Monoclinic CuAgSi2N2O2 from first principles

This crystal was built from CuGeNO (Pmc21) by replacing 50% of the Cu by Ag in an ordered pattern, then replacing Ge by Si.

Structure relaxed by r2SCAN in our DFT code. Relaxed separately: the hybrid HSE06 (our DFT code), PBEsol (our DFT code) and the machine-learned potential MACE-MPA-0.

Computing times, on virtual CPUs of a shared AMD EPYC server
Method | k-points | One run
r2SCAN (our DFT code) | 12×5×7 | 1.9 min on 1 CPU
PBEsol (our DFT code) | 12×5×7 | 62 s on 1 CPU
r2SCAN (our DFT code, second run) | 12×5×7 | 70 s on 1 CPU
TASK (VASP) | 12×5×7 | not given
RS-DDH (VASP) | 7×3×4 | not given
HSE06 (our DFT code) | 11×5×7 | 86 s on 4 CPUs
MACE-MPA-0 | n/a | under 1 s on 1 CPU
One run is the wall time to compute the 8-atom cell from scratch, at fixed geometry with those k-points, plus any analysis of its bands, orbitals and charges, which differs between methods. One run of RS-DDH (VASP) leaves out the run for its permittivity.

The relaxed crystal lies within 0.1 Å of the higher symmetry P2/m. In a test of crystals so near a higher symmetry, about one in twenty had stopped over 1 meV per atom short of its minimum.

data_CuAgSi2N2O2
_symmetry_space_group_name_H-M 'Pm'
_symmetry_Int_Tables_number 6
_cell_length_a 5.277
_cell_length_b 2.921
_cell_length_c 6.794
_cell_angle_alpha 90
_cell_angle_beta 93.84
_cell_angle_gamma 90
loop_
_atom_site_label
_atom_site_fract_x
_atom_site_fract_y
_atom_site_fract_z
N1 0.3611 0 0.7764
N2 0.816 0 0.2235
O1 0.5855 0.5 0.4982
O2 0.0858 0.5 0.5017
Ag1 0.089 0 0.0004
Cu1 0.5889 0 0.9997
Si1 0.3493 0.5 0.6387
Si2 0.8252 0.5 0.3613

Si has 2 N at 1.73 and 2 O at 1.62 Å.

Property | r2SCAN | HSE06 | PBEsol | MACE-MPA-0
Band gap (eV) | 1.37 | 2.25 | 1.04 | n/a
Formation energy (eV/atom) | −1.364 | −1.299 | −1.270 | −1.293
Volume per atom (Å³) | 13.06 | 13.12 | 13.04 | 13.56
Bulk modulus (GPa) | n/a | n/a | n/a | 128
Harmonic-mean electron mass (m_e) | 0.389 | 0.408 | n/a | n/a
Harmonic-mean hole mass (m_e) | 0.70 | 0.64 | n/a | n/a
Highest TO phonon at Γ (cm⁻¹) | 1157 | n/a | 1133 | 1039

In r2SCAN the gap is indirect; the valence edge is mainly N p and Cu d; the conduction edge is mainly Ag p and Cu p. The cohesive energies that follow leave out zero-point motion and spin-orbit coupling. Auxiliary-field quantum Monte Carlo (AFQMC, in our DFT code with VASP) gives a cohesive energy of 5.24 ± 0.08 eV/atom at the r2SCAN geometry, while PBEsol gives 5.59, r2SCAN gives 5.27, Hartree-Fock gives 3.15 and the RPA on Hartree-Fock's orbitals gives 4.79.

At 0 K, r2SCAN finds a vibration that is very soft or unstable.